Relaxed structures: Ga3SeS2

Sheets with different numbers of (001) layers were taken from layered Ga3SeS2, stacked as in the bulk. Indices refer to the conventional cell of the ordered crystal (C2/m). On the hexagonal axes of the simpler crystal in which S and Se aren't told apart, (001) is of the type {0001}. Each sheet stands free in vacuum, and its atoms and in-plane lattice relaxed.

A sheet of Ga3SeS2 (C2/m), 1 layer, relaxed in PBE+D3(BJ):
12
Lattice="9.6754 -0.0005 0 -0.6939 3.5986 0 0 0 17.9081" pbc="T T F"
Se 1.026 0.198 6.493
S 7.222 1.393 6.702
S 3.832 2.605 6.653
Ga 3.144 0.606 7.701
Ga 9.297 1.793 7.732
Ga 5.861 2.996 7.763
Ga 3.12 0.602 10.145
Ga -0.315 1.805 10.176
Ga 5.838 2.992 10.207
S 1.759 2.205 11.206
S 5.15 0.993 11.255
Se 7.955 3.4 11.415

A sheet of Ga3SeS2 (C2/m), 2 layers, relaxed in PBE+D3(BJ):
24
Lattice="9.6737 -0.0008 0 -0.6939 3.5985 0 0 0 25.704" pbc="T T F"
Se 1.028 0.198 6.487
S 7.219 1.392 6.702
S 3.831 2.605 6.652
Ga 3.142 0.606 7.7
Ga 9.297 1.793 7.725
Ga 5.858 2.996 7.764
Ga 3.121 0.602 10.143
Ga -0.317 1.805 10.165
Ga 5.838 2.992 10.207
S 1.755 2.205 11.198
S 5.15 0.993 11.254
Se 7.957 3.401 11.402
Se 3.061 0.59 14.302
S 5.869 2.998 14.45
S 9.263 1.786 14.506
Ga 5.181 0.999 15.497
Ga 1.662 2.187 15.539
Ga 7.898 3.389 15.561
Ga 5.16 0.995 17.94
Ga 1.722 2.198 17.979
Ga 7.876 3.385 18.004
S 3.8 2.599 19.002
S 7.188 1.386 19.052
Se 1.01 0.195 19.217
